Relaxed structures: PbCd3S4

One point defect at a time was put into PbCd3S4: Cd vacancy (site 1 of 3); Pb vacancy. The perfect cell has 32 atoms. Its lattice was held, and the atoms relaxed.

A neutral Cd vacancy (site 1 of 3) in PbCd3S4 (Pm), 32-atom cell, spin-polarized, relaxed in HSE06:
31
Lattice="-6.8349 0 7.204 7.3228 0 7.6599 -7.0788 8.4022 -0.228" pbc="T T T"
Pb -3.373 3.992 2.219
S 0.645 0.046 2.411
S -9.605 8.317 4.732
Cd -6.822 4.225 4.797
Cd 0.043 0.047 4.994
Cd 0.043 4.154 4.994
S -2.527 4.287 4.96
S 4.819 0.205 5.59
S -5.78 2.101 5.863
Cd -10.388 6.175 5.919
S -5.922 6.377 5.944
Cd -3.235 2.101 6.142
S 0.925 2.101 6.134
Cd -3.309 6.428 6.147
S 4.841 2.101 7.778
Cd -6.865 2.101 8.18
Cd -6.807 6.315 8.366
S -9.455 6.359 8.355
S -2.388 2.101 8.611
Cd 0.28 2.101 8.563
S -2.377 6.245 8.583
Cd 0.272 6.288 8.594
S -6.19 4.155 9.615
S -5.962 8.391 9.666
Pb 3.949 0.209 9.879
S 1.117 4.212 9.894
Pb -3.35 0.03 10.171
Pb -3.35 4.171 10.171
Cd -6.578 8.379 12.229
S -2.016 3.996 12.794
S -5.678 6.227 13.376

A neutral Cd vacancy (site 1 of 3) in PbCd3S4 (Pm), 32-atom cell, spin-polarized, relaxed in PBEsol:
31
Lattice="-6.6962 0 6.9382 7.4051 0 7.5956 -7.0506 8.293 -0.3287" pbc="T T T"
Pb -3.357 3.954 2.165
S 0.705 0.037 2.344
S -9.443 8.24 4.527
Cd -6.773 4.169 4.571
Cd 0.146 0.058 4.886
Cd 0.146 4.088 4.886
S -2.392 4.2 4.855
S 4.84 0.235 5.518
S -5.696 2.073 5.617
Cd -10.255 6.091 5.607
S -5.788 6.281 5.661
S 1.155 2.073 5.948
Cd -3.205 6.348 5.936
Cd -3.187 2.073 6.013
S 4.904 2.073 7.849
Cd -6.746 2.073 7.932
S -9.259 6.285 7.996
Cd -6.656 6.229 8.053
Cd 0.422 2.073 8.331
S -2.208 6.155 8.324
S -2.212 2.073 8.395
Cd 0.395 6.211 8.382
S -5.991 4.11 9.282
S -5.821 8.29 9.316
S 1.23 4.15 9.644
Pb 4.048 0.192 9.76
Pb -3.188 0.019 9.94
Pb -3.188 4.128 9.94
Cd -6.419 8.27 11.838
S -1.857 3.912 12.456
S -5.433 6.158 12.928

A neutral Cd vacancy (site 1 of 3) in PbCd3S4 (Pm), 32-atom cell, spin-polarized, relaxed in r2SCAN:
31
Lattice="-6.729 0 6.9498 7.52 0 7.6843 -7.1245 8.3573 -0.3673" pbc="T T T"
Pb -3.388 3.995 2.176
S 0.71 0.033 2.33
S -9.518 8.299 4.519
Cd -6.792 4.205 4.562
Cd 0.161 0.056 4.898
Cd 0.161 4.122 4.898
S -2.393 4.237 4.886
S 4.95 0.199 5.58
S -5.698 2.089 5.596
Cd -10.334 6.147 5.628
S -5.808 6.342 5.654
S 1.182 2.089 5.959
Cd -3.21 6.389 5.995
Cd -3.174 2.089 6.056
Cd -6.761 2.089 7.923
S 5.001 2.089 7.945
S -9.333 6.35 8.039
Cd -6.698 6.284 8.061
Cd 0.481 2.089 8.373
S -2.208 6.186 8.406
Cd 0.427 6.251 8.429
S -2.194 2.089 8.462
S -6.019 4.146 9.28
S -5.824 8.352 9.328
S 1.3 4.184 9.695
Pb 4.132 0.184 9.861
Pb -3.2 0.037 10.017
Pb -3.201 4.141 10.017
Cd -6.396 8.33 11.88
S -1.779 3.98 12.53
S -5.413 6.194 12.971

A neutral Pb vacancy in PbCd3S4 (Pm), 32-atom cell, relaxed in HSE06:
31
Lattice="-6.8349 0 7.204 7.3228 0 7.6599 -7.0788 8.4022 -0.228" pbc="T T T"
S -2.645 2.745 1.096
S 0.109 0 2.322
Pb -3.573 4.797 2.501
S -2.459 0 4.75
Cd -6.942 4.2 4.79
Cd 0.179 0 4.897
S -2.465 4.111 4.988
Cd 0.137 4.202 5.018
S 4.719 0 5.576
Cd -10.455 6.447 5.803
S -5.941 6.322 5.919
Cd -3.376 1.955 6.031
S -5.951 2.143 6.015
S 1.138 2.08 6.146
Cd -3.328 6.241 6.181
Cd 3.751 2.161 6.409
S -9.22 7.349 8.029
S -2.141 1.053 8.256
Cd -6.921 2.289 8.391
Cd -6.66 6.537 8.403
S -2.401 5.657 8.528
Cd 0.419 1.865 8.631
Cd 0.158 6.113 8.619
Pb 4.401 0 9.739
S -6.043 4.335 9.703
Pb -3.329 3.605 9.933
S 1.036 4.067 9.931
S 1.335 0 10.062
S -2.221 4.292 12.42
Cd 0.39 0 12.506
S -5.707 6.259 13.447

A neutral Pb vacancy in PbCd3S4 (Pm), 32-atom cell, relaxed in PBEsol:
31
Lattice="-6.6962 0 6.9382 7.4051 0 7.5956 -7.0506 8.293 -0.3287" pbc="T T T"
S -2.624 2.704 1.064
S 0.616 0 2.24
Pb -3.563 4.799 2.416
S -2.332 0 4.524
Cd -6.837 4.129 4.59
Cd 0.306 0 4.721
S -2.358 4.058 4.846
Cd 0.213 4.164 4.918
S 4.776 0 5.488
Cd -10.317 6.382 5.513
S -5.805 6.237 5.659
Cd -3.266 1.911 5.842
S -5.823 2.11 5.792
S 1.245 2.056 5.988
Cd -3.226 6.152 6.014
Cd 3.825 2.141 6.343
S -9.072 7.233 7.73
S -2.021 1.06 8.059
Cd -6.551 6.419 8.092
Cd -6.808 2.18 8.167
S -2.27 5.589 8.331
Cd 0.5 1.874 8.421
Cd 0.243 6.113 8.495
S -5.895 4.268 9.357
Pb 4.262 0 9.513
Pb -3.208 3.494 9.683
S 1.155 4.025 9.686
S 1.436 0 9.838
S -2.004 4.235 12.113
Cd 0.575 0 12.32
S -5.468 6.183 13.059

A neutral Pb vacancy in PbCd3S4 (Pm), 32-atom cell, relaxed in r2SCAN:
31
Lattice="-6.729 0 6.9498 7.52 0 7.6843 -7.1245 8.3573 -0.3673" pbc="T T T"
S -2.645 2.744 1.077
S 0.649 0 2.244
Pb -3.6 4.834 2.438
S -2.344 0 4.511
Cd -6.893 4.161 4.589
Cd 0.34 0 4.741
S -2.358 4.08 4.869
Cd 0.231 4.197 4.956
Cd -10.407 6.442 5.488
S 4.861 0 5.595
S -5.826 6.283 5.652
S -5.855 2.129 5.796
Cd -3.282 1.915 5.856
S 1.299 2.075 6.019
Cd -3.224 6.185 6.055
Cd 3.9 2.172 6.422
S -9.108 7.3 7.706
S -1.983 1.057 8.073
Cd -6.572 6.468 8.105
Cd -6.834 2.201 8.199
S -2.249 5.613 8.394
Cd 0.553 1.889 8.472
Cd 0.291 6.156 8.566
S -5.906 4.309 9.386
Pb 4.337 0 9.591
Pb -3.205 3.523 9.755
S 1.218 4.048 9.754
S 1.5 0 9.899
S -1.962 4.277 12.186
Cd 0.646 0 12.408
S -5.46 6.228 13.113
